Crystal record: VW4 (Fmmm)

This crystal was modelled from VMo4 (Fmmm; itself made from Mo by substitution) by replacing Mo by W.

Method
We optimised the atoms and lattice with plane-wave PBE in VASP, keeping the symmetry. For comparison we relaxed it with the machine-learned potential PET-OMAD-S.

Computing times, on virtual CPUs of a shared server
Method | k-points | One run
PBE (VASP) | 13×13×13 | 3.5 min on 4 CPUs
r2SCAN+rVV10 (VASP) | 13×13×13 | 4.9 min on 4 CPUs
PET-OMAD-S | n/a | under 1 s on 1 CPU
One run is the wall time to compute the 5-atom cell from scratch, at fixed geometry with those k-points, plus any analysis of its bands, orbitals and charges, which differs between methods.

The density of states is a broadened average over interpolated bands, and can be 20% or more from the value at the Fermi level itself.

Structure
{"space_group": "Fmmm (No. 69)", "abc_angstrom": [3.152, 4.497, 22.072], "angles": [90, 90, 90], "sites": [["V", "4a", 0, 0, 0], ["W", "8i", 0, 0, 0.4033], ["W", "8i", 0, 0, 0.1988]]}

Stability
At 0 K, PET-OMAD-S finds no imaginary vibration in a supercell of 80 atoms.

Properties
Method | Formation energy (eV/atom) | Volume per atom (Å³) | Bulk modulus (GPa) | Density of states at E_F (states/eV per atom)
PBE | −0.045 | 15.64 | n/a | 0.46
PET-OMAD-S | −0.032 | 15.20 | 270 | n/a

It has no band gap in PBE, and the states at the Fermi level are mainly W d and V d.